Relaxed structures: U4Te3O4

A uniaxial stress strained U4Te3O4 along [001]. Positive strain is tensile. Indices refer to the conventional cell of the ordered crystal (I4/mmm). The atoms and the rest of the lattice relaxed, so that the only stress is the imposed one.

U4Te3O4 (I4/mmm), +1.5% uniaxial strain along [001], spin-polarized, relaxed in PBEsol:
{"group": "I4/mmm", "cell": {"a": 3.91, "c": 27.346}, "sites": [["O", "8g", 0, 0.5, 0.1091], ["Te", "2a", 0, 0, 0], ["Te", "4e", 0, 0, 0.2876], ["U", "4e", 0, 0, 0.1573], ["U", "4e", 0, 0, 0.4318]]}

U4Te3O4 (I4/mmm), +3% uniaxial strain along [001], spin-polarized, relaxed in PBEsol:
{"group": "I4/mmm", "cell": {"a": 3.896, "c": 27.75}, "sites": [["O", "8g", 0, 0.5, 0.1082], ["Te", "2a", 0, 0, 0], ["Te", "4e", 0, 0, 0.2891], ["U", "4e", 0, 0, 0.1558], ["U", "4e", 0, 0, 0.4325]]}

U4Te3O4 (I4/mmm), +4.5% uniaxial strain along [001], spin-polarized, relaxed in PBEsol:
{"group": "I4/mmm", "cell": {"a": 3.883, "c": 28.154}, "sites": [["O", "8g", 0, 0.5, 0.1071], ["Te", "2a", 0, 0, 0], ["Te", "4e", 0, 0, 0.291], ["U", "4e", 0, 0, 0.154], ["U", "4e", 0, 0, 0.4335]]}

U4Te3O4 (I4/mmm), +4.5% uniaxial strain along [001], other dimensions held, spin-polarized, relaxed in PBEsol:
{"group": "I4/mmm", "cell": {"a": 3.927, "c": 28.154}, "sites": [["O", "8g", 0, 0.5, 0.1065], ["Te", "2a", 0, 0, 0], ["Te", "4e", 0, 0, 0.2923], ["U", "4e", 0, 0, 0.153], ["U", "4e", 0, 0, 0.4329]]}
